Relaxed structures: W

In pure W, one W atom in 32 (12-fold site) was replaced by Cr, Mo or Hf. All runs used one cell of 32 atoms, in which the atoms and the lattice relaxed.

Cr substituting for W (12-fold site) in W (Pm-3n), 1 in 32, relaxed in r2SCAN:
{"group": "Im-3", "cell": {"a": 10.079}, "sites": [["Cr", "2a", 0, 0, 0], ["W", "6b", 0, 0, 0.5], ["W", "8c", 0.25, 0.25, 0.25], ["W", "24g", 0, 0.1244, 0.2467], ["W", "24g", 0, 0.3749, 0.2499]]}

Cr substituting for W (12-fold site) in W (Pm-3n), 1 in 32, relaxed in PBEsol:
{"group": "Im-3", "cell": {"a": 10.037}, "sites": [["Cr", "2a", 0, 0, 0], ["W", "6b", 0, 0, 0.5], ["W", "8c", 0.25, 0.25, 0.25], ["W", "24g", 0, 0.1244, 0.2466], ["W", "24g", 0, 0.3749, 0.2499]]}

Mo substituting for W (12-fold site) in W (Pm-3n), 1 in 32, relaxed in r2SCAN:
{"group": "Im-3", "cell": {"a": 10.107}, "sites": [["Mo", "2a", 0, 0, 0], ["W", "6b", 0, 0, 0.5], ["W", "8c", 0.25, 0.25, 0.25], ["W", "24g", 0, 0.125, 0.2501], ["W", "24g", 0, 0.375, 0.25]]}

Mo substituting for W (12-fold site) in W (Pm-3n), 1 in 32, relaxed in PBEsol:
{"group": "Im-3", "cell": {"a": 10.063}, "sites": [["Mo", "2a", 0, 0, 0], ["W", "6b", 0, 0, 0.5], ["W", "8c", 0.25, 0.25, 0.25], ["W", "24g", 0, 0.1249, 0.25], ["W", "24g", 0, 0.375, 0.25]]}

Hf substituting for W (12-fold site) in W (Pm-3n), 1 in 32, relaxed in r2SCAN:
{"group": "Im-3", "cell": {"a": 10.135}, "sites": [["Hf", "2a", 0, 0, 0], ["W", "6b", 0, 0, 0.5], ["W", "8c", 0.25, 0.25, 0.25], ["W", "24g", 0, 0.1258, 0.2539], ["W", "24g", 0, 0.3753, 0.2503]]}

Hf substituting for W (12-fold site) in W (Pm-3n), 1 in 32, relaxed in PBEsol:
{"group": "Im-3", "cell": {"a": 10.092}, "sites": [["Hf", "2a", 0, 0, 0], ["W", "6b", 0, 0, 0.5], ["W", "8c", 0.25, 0.25, 0.25], ["W", "24g", 0, 0.1257, 0.2538], ["W", "24g", 0, 0.3753, 0.2503]]}
